Computed properties of HfCo6Si6 (P6/mmm)

The starting structure is that of HfCo6Ge6 (P6/mmm), with Ge replaced by Si.

The geometry is from PBEsol (Quantum ESPRESSO, 45 Ry cutoff) under symmetry constraints. Single-point runs followed with r2SCAN (VASP). Values from the machine-learned potential MACE-MPA-0 follow a separate relaxation.

Computing times, on virtual CPUs of a shared Intel Xeon server
Method | k-points | One run
PBEsol (Quantum ESPRESSO) | 7×7×4 | 2.4 min on 6 CPUs
r2SCAN (VASP) | 7×7×4 | not given
MACE-MPA-0 | n/a | under 1 s on 1 CPU
One run is the wall time to compute the 13-atom cell from scratch, at fixed geometry with those k-points, plus any analysis of its bands, orbitals and charges, which differs between methods.

The properties listed below are for a state with no moment on Co. The density of states is a broadened average over interpolated bands, and can be 20% or more from the value at the Fermi level itself.

Property | PBEsol | MACE-MPA-0 | r2SCAN
Formation energy (eV/atom) | −0.652 | −0.561 | n/a
Volume per atom (Å³) | 11.62 | 12.00 | n/a
Bulk modulus (GPa) | n/a | 203 | n/a
Density of states within 0.4 eV of E_F (states/eV per atom) | 0.60 | n/a | 0.51

It has no band gap in PBEsol, and the states at the Fermi level are mainly Co d.

At 0 K, MACE-MPA-0 finds it unstable, with imaginary vibration at the zone centre (down to 63i cm⁻¹).

The crystal is hexagonal (P6/mmm). Its primitive cell in POSCAR format:
HfCo6Si6
1.0
4.8318 0 0
-2.4159 4.1844 0
0 0 7.4695
Si Co Hf
6 6 1
Direct
0.6667 0.3333 0
0.3333 0.6667 0
0.6667 0.3333 0.5
0.3333 0.6667 0.5
0 0 0.6562
0 0 0.3438
0.5 0.5 0.7497
0.5 0 0.7497
0 0.5 0.7497
0.5 0.5 0.2503
0.5 0 0.2503
0 0.5 0.2503
0 0 0